Relaxed structures: PbCdS2

Hydrostatic pressure was applied to PbCdS2. The atoms and the lattice relaxed at each pressure.

PbCdS2 (P4/mmm), unstable to distortion according to a learned potential, relaxed in PBE (GPAW):
{"group": "P4/mmm", "cell": {"a": 4.077, "c": 5.759}, "sites": [["Cd", "1d", 0.5, 0.5, 0.5], ["Pb", "1a", 0, 0, 0], ["S", "1b", 0, 0, 0.5], ["S", "1c", 0.5, 0.5, 0]]}

PbCdS2 (P4/mmm), at 1.5 GPa, relaxed in PBE (GPAW):
{"group": "P4/mmm", "cell": {"a": 4.044, "c": 5.712}, "sites": [["Cd", "1d", 0.5, 0.5, 0.5], ["Pb", "1a", 0, 0, 0], ["S", "1b", 0, 0, 0.5], ["S", "1c", 0.5, 0.5, 0]]}

PbCdS2 (P4/mmm), at 3 GPa, relaxed in PBE (GPAW):
{"group": "P4/mmm", "cell": {"a": 4.014, "c": 5.669}, "sites": [["Cd", "1d", 0.5, 0.5, 0.5], ["Pb", "1a", 0, 0, 0], ["S", "1b", 0, 0, 0.5], ["S", "1c", 0.5, 0.5, 0]]}

PbCdS2 (P4/mmm), at 6 GPa, relaxed in PBE (GPAW):
{"group": "P4/mmm", "cell": {"a": 3.962, "c": 5.596}, "sites": [["Cd", "1d", 0.5, 0.5, 0.5], ["Pb", "1a", 0, 0, 0], ["S", "1b", 0, 0, 0.5], ["S", "1c", 0.5, 0.5, 0]]}

PbCdS2 (P4/mmm), at 6 GPa, relaxed in PBEsol (Quantum ESPRESSO):
{"group": "P4/mmm", "cell": {"a": 3.908, "c": 5.518}, "sites": [["Cd", "1d", 0.5, 0.5, 0.5], ["Pb", "1a", 0, 0, 0], ["S", "1b", 0, 0, 0.5], ["S", "1c", 0.5, 0.5, 0]]}
